Tetragonal Nb3Mo3C4 from first principles

The starting structure is that of Ta3Mo3N4 (P4mm), with N replaced by C and Ta replaced by Nb.

How was it computed?
The geometry is from r2SCAN (VASP, 520 eV cutoff) under symmetry constraints. Values from PBEsol (VASP) and the machine-learned potential MACE-MPA-0 follow a separate relaxation.

Computing times, on virtual CPUs of a shared AMD EPYC server
Method | k-points | One run
r2SCAN (VASP) | 11×11×3 | not given
r2SCAN (GPAW) | 11×11×3 | 3.5 min on 8 CPUs
PBEsol (VASP) | 11×11×3 | not given
MACE-MPA-0 | n/a | under 1 s on 1 CPU
One run is the wall time to compute the 10-atom cell from scratch, at fixed geometry with those k-points, plus any analysis of its bands, orbitals and charges, which differs between methods.

A machine-learned potential finds that this structure, once disturbed, distorts and gains at least 10 meV per atom. The formation energy's elemental references include diamond-cubic C. The density of states is a broadened average over interpolated bands, and can be 20% or more from the value at the Fermi level itself.

Where are the atoms?
The crystal is tetragonal (P4mm). Its primitive cell in POSCAR format:
Nb3Mo3C4
1.0
-3.1329 0 0
0 -3.1329 0
0 0 12.5348
C Nb Mo
4 3 3
Direct
0.5 0.5 0.3316
0 0 0.8344
0 0 0.1671
0.5 0.5 0.6663
0 0 0.6621
0 0 0.336
0.5 0.5 0.8371
0 0 0.0036
0.5 0.5 0.4991
0.5 0.5 0.1628

What does the calculation predict?
Property | r2SCAN | PBEsol | MACE-MPA-0
Formation energy (eV/atom) | −0.352 | −0.339 | −0.279
Volume per atom (Å³) | 12.30 | 12.05 | 12.38
Bulk modulus (GPa) | n/a | n/a | 324
Density of states at E_F (states/eV per atom) | 0.46 | 0.47 | n/a

It has no band gap in r2SCAN, and the states at the Fermi level are mainly Mo d and Nb d.

What is known of its stability?
At 0 K, MACE-MPA-0 finds it unstable, with imaginary vibration in a supercell of 40 atoms (down to 60i cm⁻¹).